BaSr2Cd2O5 (C2/m)

This crystal was modelled from BaSr4O5 (C2/m) by replacing 50% of the Sr by Ca in an ordered pattern, then replacing Ca by Cd.

Method
r2SCAN: meta-GGA DFT (our DFT code), gave the structure
HSE06: hybrid DFT (our DFT code), relaxed for itself
PBEsol: plane-wave DFT (our DFT code), relaxed for itself

Computing times, on virtual CPUs of a shared AMD EPYC server
Method | k-points | One run
r2SCAN (our DFT code) | 7×7×7 | 2.1 min on 1 CPU
PBEsol (our DFT code) | 7×7×7 | 64 s on 1 CPU
TM (VASP) | 7×7×7 | not given
r2SCAN+D3(BJ)-ATM (our DFT code) | 7×7×7 | 1.9 min on 2 CPUs
HSE06 (our DFT code) | 5×5×5 | 90 s on 2 CPUs
HISS+SOC (our DFT code) | 5×5×5 | 3.6 min on 12 CPUs
One run is the wall time to compute the 10-atom cell from scratch, at fixed geometry with those k-points, plus any analysis of its bands, orbitals and charges, which differs between methods. Semilocal runs correct the energies, forces and stresses of HSE06 (our DFT code) and HISS+SOC (our DFT code) for a coarse k-mesh, and a single run's time leaves them out.

The HSE06 k-mesh is coarse, which can put its gap about 0.05 eV off.

Structure
The crystal is monoclinic (C2/m). Its primitive cell in JSON:
{"lattice_angstrom": [[0.0, -3.5473, 0.0], [-5.8735, 1.7737, -0.0552], [-1.6598, 1.7737, -7.751]], "species": ["O", "O", "O", "O", "O", "Cd", "Cd", "Sr", "Sr", "Ba"], "fractional": [[0.0, 0.5, 0.5], [0.7918, 0.8854, 0.6982], [0.2082, 0.1146, 0.3018], [0.6147, 0.3396, 0.8897], [0.3853, 0.6604, 0.1103], [0.7987, 0.4007, 0.1967], [0.2013, 0.5993, 0.8033], [0.5993, 0.7912, 0.4074], [0.4007, 0.2088, 0.5926], [0.0, 0.0, 0.0]]}

Properties
Property | r2SCAN | HSE06 | PBEsol
Band gap (eV) | 2.34 | 3.19 | 1.79
Formation energy (eV/atom) | −2.201 | −1.993 | −2.044
Volume per atom (Å³) | 16.12 | 16.07 | 15.79
Harmonic-mean electron mass (m_e) | 0.325 | 0.320 | 0.295
Long-wavelength refractive index | 2.08 | n/a | 2.21
Highest TO phonon at Γ (cm⁻¹) | 432 | 436 | 421

In r2SCAN the gap is nearly direct; the valence edge is mainly O p. The hybrid HISS+SOC in our DFT code disagrees on the band gap, giving 4.06 eV.

Stability
At 0 K, r2SCAN finds it unstable, with imaginary vibration at the zone centre (down to 53i cm⁻¹).